Relaxed structures: MoCo2Pt

Films of MoCo2Pt with (100) faces were cut to different thicknesses. Each has the bulk's composition, and bare surfaces. The in-plane lattice was held at the bulk's, and all atoms relaxed.

MoCo2Pt (I-4m2), spin-polarized, relaxed in PBEsol:
{"group": "I-4m2", "cell": {"a": 3.651, "c": 7.546}, "sites": [["Co", "2b", 0, 0, 0.5], ["Co", "2d", 0, 0.5, 0.75], ["Mo", "2a", 0, 0, 0], ["Pt", "2c", 0, 0.5, 0.25]]}

The (100) surface of MoCo2Pt (I-4m2), 3.7 Å film, spin-polarized, relaxed in r2SCAN:
8
Lattice="3.7129 0 0 0 7.574 0 0 0 14.8251" pbc="T T F"
Pt 0 1.912 6.485
Co 1.856 7.555 6.543
Mo 1.856 3.788 6.597
Co 0 5.68 6.561
Mo 0 0.001 8.228
Co 1.856 1.893 8.265
Co 0 3.767 8.282
Pt 1.856 5.699 8.34

The (100) surface of MoCo2Pt (I-4m2), 3.7 Å film, spin-polarized, relaxed in PBEsol:
8
Lattice="3.6507 0 0 0 7.545 0 0 0 14.8251" pbc="T T F"
Pt 0 1.915 6.246
Mo 1.825 3.949 6.669
Co 1.825 7.385 6.658
Co 0 5.613 6.918
Co 1.825 1.84 7.907
Mo 0 0.176 8.156
Co 0 3.613 8.167
Pt 1.825 5.687 8.579

The (100) surface of MoCo2Pt (I-4m2), 5.5 Å film, spin-polarized, relaxed in r2SCAN:
12
Lattice="3.7129 0 0 0 7.574 0 0 0 16.6502" pbc="T T F"
Co 1.856 0.005 6.476
Pt 0 1.89 6.511
Mo 1.856 3.773 6.53
Co 0 5.655 6.483
Co 1.856 1.997 8.325
Co 0 3.803 8.325
Pt 1.856 5.668 8.325
Mo 0 7.543 8.325
Pt 0 1.89 10.139
Mo 1.856 3.773 10.12
Co 1.856 0.005 10.174
Co 0 5.655 10.168

The (100) surface of MoCo2Pt (I-4m2), 5.5 Å film, spin-polarized, relaxed in PBEsol:
12
Lattice="3.6507 0 0 0 7.545 0 0 0 16.6502" pbc="T T F"
Pt 0 1.898 6.549
Mo 1.825 3.804 6.504
Co 0 5.529 6.579
Co 1.825 7.543 6.589
Co 1.825 2.084 8.325
Co 0 3.777 8.325
Pt 1.825 5.639 8.325
Mo 0 7.537 8.325
Pt 0 1.898 10.101
Mo 1.825 3.804 10.146
Co 0 5.529 10.071
Co 1.825 7.543 10.062

The (100) surface of MoCo2Pt (I-4m2), 7.3 Å film, spin-polarized, relaxed in r2SCAN:
16
Lattice="3.7129 0 0 0 7.574 0 0 0 18.4753" pbc="T T F"
Pt 0 1.904 6.463
Mo 1.856 3.792 6.537
Co 0 5.644 6.496
Co 1.856 7.573 6.462
Co 1.856 1.948 8.263
Co 0 3.781 8.262
Pt 1.856 5.667 8.343
Mo 0 7.56 8.261
Pt 0 1.88 10.132
Mo 1.856 3.773 10.214
Co 0 5.735 10.213
Co 1.856 7.568 10.213
Mo 0 0.005 11.938
Co 1.856 1.857 11.979
Co 0 3.786 12.014
Pt 1.856 5.691 12.013

The (100) surface of MoCo2Pt (I-4m2), 7.3 Å film, spin-polarized, relaxed in PBEsol:
16
Lattice="3.6507 0 0 0 7.545 0 0 0 18.4753" pbc="T T F"
Pt 0 1.908 6.477
Mo 1.825 3.851 6.575
Co 0 5.549 6.638
Co 1.825 7.503 6.608
Co 1.825 1.993 8.232
Co 0 3.752 8.229
Mo 0 7.532 8.203
Pt 1.825 5.636 8.415
Pt 0 1.864 10.06
Co 0 5.766 10.243
Co 1.825 7.525 10.246
Mo 1.825 3.76 10.272
Co 1.825 1.776 11.837
Mo 0 0.079 11.9
Co 0 3.73 11.868
Pt 1.825 5.68 11.998
